Relaxed structures: ScTaO4

The amount of Ag in ScTaO4 was varied, by putting it in place of one Sc atom in cells of 48 and 24 atoms. In each cell the atoms and the lattice relaxed.

Ag substituting for Sc in ScTaO4 (P2/c), 12.5% Ag, spin-polarized, relaxed in HSE06:
{"group": "C2", "cell": {"a": 13.876, "b": 11.395, "c": 9.598, "beta": 132.49}, "sites": [["Ag", "2a", 0, 0.4544, 0], ["O", "4c", 0.0767, 0.8179, 0.1944], ["O", "4c", 0.0771, 0.8158, 0.6943], ["O", "4c", 0.0781, 0.3162, 0.6948], ["O", "4c", 0.0807, 0.3141, 0.2021], ["O", "4c", 0.0913, 0.0712, 0.7333], ["O", "4c", 0.092, 0.5714, 0.7336], ["O", "4c", 0.0923, 0.5742, 0.2335], ["O", "4c", 0.0932, 0.0715, 0.2359], ["O", "4c", 0.1566, 0.1787, 0.0156], ["O", "4c", 0.1575, 0.6787, 0.5142], ["O", "4c", 0.1577, 0.1785, 0.5176], ["O", "4c", 0.1598, 0.6803, 0.0162], ["O", "4c", 0.1721, 0.4339, 0.5538], ["O", "4c", 0.1724, 0.935, 0.0556], ["O", "4c", 0.1727, 0.9337, 0.5553], ["O", "4c", 0.1774, 0.4321, 0.0572], ["Sc", "2a", 0, 0.9647, 0], ["Sc", "2b", 0, 0.4625, 0.5], ["Sc", "2b", 0, 0.9613, 0.5], ["Sc", "4c", 0.2487, 0.7884, 0.2494], ["Sc", "4c", 0.2495, 0.7873, 0.7493], ["Ta", "4c", 0.0005, 0.7137, 0.7521], ["Ta", "4c", 0.0008, 0.2115, 0.7471], ["Ta", "4c", 0.2494, 0.5365, 0.4985], ["Ta", "4c", 0.2497, 0.5383, 0.998]]}

Ag substituting for Sc in ScTaO4 (P2/c), 12.5% Ag, spin-polarized, relaxed in PBEsol:
{"group": "C2", "cell": {"a": 13.859, "b": 11.371, "c": 9.594, "beta": 132.57}, "sites": [["Ag", "2a", 0, 0.4552, 0], ["O", "4c", 0.0771, 0.8194, 0.1947], ["O", "4c", 0.0776, 0.8167, 0.6944], ["O", "4c", 0.0789, 0.3173, 0.6951], ["O", "4c", 0.082, 0.3145, 0.2041], ["O", "4c", 0.0911, 0.0712, 0.7325], ["O", "4c", 0.0919, 0.5716, 0.7327], ["O", "4c", 0.0925, 0.5752, 0.2333], ["O", "4c", 0.0933, 0.0718, 0.2353], ["O", "4c", 0.1564, 0.1785, 0.0162], ["O", "4c", 0.1575, 0.6785, 0.5147], ["O", "4c", 0.1577, 0.178, 0.5187], ["O", "4c", 0.1599, 0.68, 0.0171], ["O", "4c", 0.1715, 0.4329, 0.5536], ["O", "4c", 0.1717, 0.9339, 0.0553], ["O", "4c", 0.1722, 0.9326, 0.555], ["O", "4c", 0.178, 0.4309, 0.0576], ["Sc", "2a", 0, 0.9657, 0], ["Sc", "2b", 0, 0.463, 0.5], ["Sc", "2b", 0, 0.9618, 0.5], ["Sc", "4c", 0.2485, 0.7878, 0.2494], ["Sc", "4c", 0.2494, 0.7864, 0.7491], ["Ta", "4c", 0.0006, 0.7143, 0.7525], ["Ta", "4c", 0.0008, 0.2121, 0.7467], ["Ta", "4c", 0.2495, 0.5358, 0.4986], ["Ta", "4c", 0.2498, 0.5377, 0.9979]]}

Ag substituting for Sc in ScTaO4 (P2/c), 12.5% Ag, spin-polarized, relaxed in r2SCAN:
{"group": "C2", "cell": {"a": 13.893, "b": 11.407, "c": 9.613, "beta": 132.52}, "sites": [["Ag", "2a", 0, 0.4556, 0], ["O", "4c", 0.0769, 0.8188, 0.195], ["O", "4c", 0.0773, 0.8163, 0.6946], ["O", "4c", 0.0786, 0.3168, 0.6954], ["O", "4c", 0.0815, 0.3143, 0.2037], ["O", "4c", 0.0915, 0.0713, 0.7331], ["O", "4c", 0.0923, 0.5716, 0.7333], ["O", "4c", 0.0931, 0.5752, 0.2341], ["O", "4c", 0.0935, 0.0717, 0.2356], ["O", "4c", 0.1562, 0.1785, 0.0158], ["O", "4c", 0.1572, 0.6785, 0.5144], ["O", "4c", 0.1572, 0.1781, 0.5178], ["O", "4c", 0.1594, 0.6799, 0.0165], ["O", "4c", 0.1718, 0.4332, 0.5533], ["O", "4c", 0.172, 0.9343, 0.0552], ["O", "4c", 0.1725, 0.9331, 0.5549], ["O", "4c", 0.178, 0.4312, 0.057], ["Sc", "2a", 0, 0.9656, 0], ["Sc", "2b", 0, 0.4631, 0.5], ["Sc", "2b", 0, 0.9621, 0.5], ["Sc", "4c", 0.2486, 0.7875, 0.2495], ["Sc", "4c", 0.2494, 0.7865, 0.7492], ["Ta", "4c", 0.0006, 0.7143, 0.7523], ["Ta", "4c", 0.0008, 0.2122, 0.747], ["Ta", "4c", 0.2496, 0.5358, 0.4989], ["Ta", "4c", 0.2498, 0.5377, 0.9979]]}

Ag substituting for Sc in ScTaO4 (P2/c), 25% Ag, spin-polarized, relaxed in HSE06:
24
Lattice="-4.6857 0 -5.1391 4.9088 0 -5.1129 -4.7973 -5.7113 -0.0131" pbc="T T T"
Ta -2.203 -3.869 -8.977
Sc 0.183 -0.987 -8.968
O -5.768 -5.048 -8.237
O -1.198 -2.237 -8.027
O -3.282 -3.442 -7.37
O 1.315 -0.702 -7.23
Ag -4.658 -4.812 -6.421
Ta -2.299 -1.866 -6.425
O -1.036 -0.702 -5.585
O 3.799 -0.661 -5.608
O -1.251 -3.464 -5.477
O -6.034 -3.442 -5.471
O -3.337 -2.229 -4.788
O 1.477 -2.237 -4.788
O -8.366 -5.029 -4.662
O -3.548 -5.048 -4.604
Ta -2.315 -3.826 -3.851
Sc 0.096 -0.987 -3.847
O -5.859 -5.029 -3.066
O -1.293 -2.229 -2.914
O -3.379 -3.464 -2.225
O 1.166 -0.661 -2.068
Sc -4.769 -4.698 -1.295
Ta -2.331 -1.866 -1.277

Ag substituting for Sc in ScTaO4 (P2/c), 25% Ag, spin-polarized, relaxed in PBEsol:
24
Lattice="-4.6858 0 -5.1297 4.9046 0 -5.0995 -4.7952 -5.705 -0.0151" pbc="T T T"
Ta -2.206 -3.872 -8.958
Sc 0.176 -0.994 -8.952
O -5.77 -5.054 -8.226
O -1.196 -2.237 -8.01
O -3.29 -3.429 -7.36
O 1.317 -0.7 -7.229
Ag -4.658 -4.799 -6.408
Ta -2.3 -1.856 -6.41
O -1.044 -0.7 -5.557
O 3.796 -0.645 -5.59
O -1.249 -3.459 -5.471
O -6.027 -3.429 -5.457
O -3.349 -2.231 -4.779
O 1.469 -2.237 -4.777
O -8.367 -5.034 -4.66
O -3.547 -5.054 -4.591
Ta -2.316 -3.826 -3.843
Sc 0.097 -0.994 -3.834
O -5.854 -5.034 -3.057
O -1.283 -2.231 -2.908
O -3.382 -3.459 -2.216
O 1.163 -0.645 -2.067
Sc -4.768 -4.685 -1.294
Ta -2.331 -1.856 -1.277

Ag substituting for Sc in ScTaO4 (P2/c), 25% Ag, spin-polarized, relaxed in r2SCAN:
24
Lattice="-4.6938 0 -5.1439 4.9171 0 -5.1174 -4.8055 -5.7204 -0.0132" pbc="T T T"
Ta -2.207 -3.883 -8.985
Sc 0.181 -0.999 -8.98
O -5.782 -5.065 -8.25
O -1.195 -2.242 -8.029
O -3.29 -3.438 -7.386
O 1.324 -0.703 -7.247
Ag -4.666 -4.807 -6.427
Ta -2.301 -1.86 -6.429
O -1.045 -0.703 -5.579
O 3.802 -0.653 -5.613
O -1.251 -3.469 -5.482
O -6.042 -3.438 -5.467
O -3.351 -2.238 -4.797
O 1.475 -2.242 -4.797
O -8.379 -5.044 -4.669
O -3.55 -5.065 -4.603
Ta -2.319 -3.838 -3.855
Sc 0.098 -0.999 -3.847
O -5.87 -5.044 -3.067
O -1.287 -2.238 -2.912
O -3.387 -3.469 -2.227
O 1.171 -0.653 -2.07
Sc -4.778 -4.696 -1.296
Ta -2.337 -1.86 -1.28
